Crystal record: Mg4NiTl (I422)

This crystal was built from Mg4PdAl (I422) by replacing Al by Tl, then replacing Pd by Ni.

How was it computed?
Our DFT code relaxed the cell in r2SCAN, with our DFT code's soft PAW datasets, plane waves to 500 eV, Gaussian smearing of 0.1 eV. A copy was also relaxed with the hybrid HSE06 (our DFT code), PBEsol (our DFT code) and the machine-learned potential PET-OMat-S.

Computing times, on virtual CPUs of a shared AMD EPYC server
Method | k-points | One run
r2SCAN (our DFT code) | 9×9×9 | 62 s on 1 CPU
PBEsol (our DFT code) | 9×9×9 | 42 s on 1 CPU
HLE17 (VASP) | 9×9×9 | not given
r2SCAN+rVV10 (our DFT code) | 9×9×9 | 45 s on 1 CPU
HSE06 (our DFT code) | 7×7×7 | 60 s on 4 CPUs
PET-OMat-S | n/a | under 1 s on 1 CPU
One run is the wall time to compute the 6-atom cell from scratch, at fixed geometry with those k-points, plus any analysis of its bands, orbitals and charges, which differs between methods.

The properties listed below are for a state with no moment on Ni. HSE06 tends to make a metal's bands too wide and its moments too large, so a GGA is often nearer to measurement. The density of states is a broadened average over interpolated bands, and can be 20% or more from the value at the Fermi level itself.

Where are the atoms?
{"space_group": "I422 (No. 97)", "abc_angstrom": [6.789, 6.789, 5.236], "angles": [90, 90, 90], "sites": [["Mg", "8j", 0.1597, 0.3403, 0.25], ["Tl", "2b", 0, 0, 0.5], ["Ni", "2a", 0, 0, 0]]}

What does the calculation predict?
Property | r2SCAN | HSE06 | PBEsol | PET-OMat-S
Formation energy (eV/atom) | −0.001 | −0.041 | −0.025 | −0.005
Volume per atom (Å³) | 20.11 | 20.31 | 19.98 | 20.50
Bulk modulus (GPa) | n/a | 54 | 56 | 53
Density of states at E_F (states/eV per atom) | 0.37 | 0.32 | 0.40 | n/a
Highest phonon at Γ (cm⁻¹) | 274 | 269 | 269 | 259

It has no band gap in r2SCAN, and the states at the Fermi level are mainly Mg p, Ni d and Mg s. It has none in HSE06 either.

What is known of its stability?
At 0 K, r2SCAN finds no imaginary vibration at the zone centre.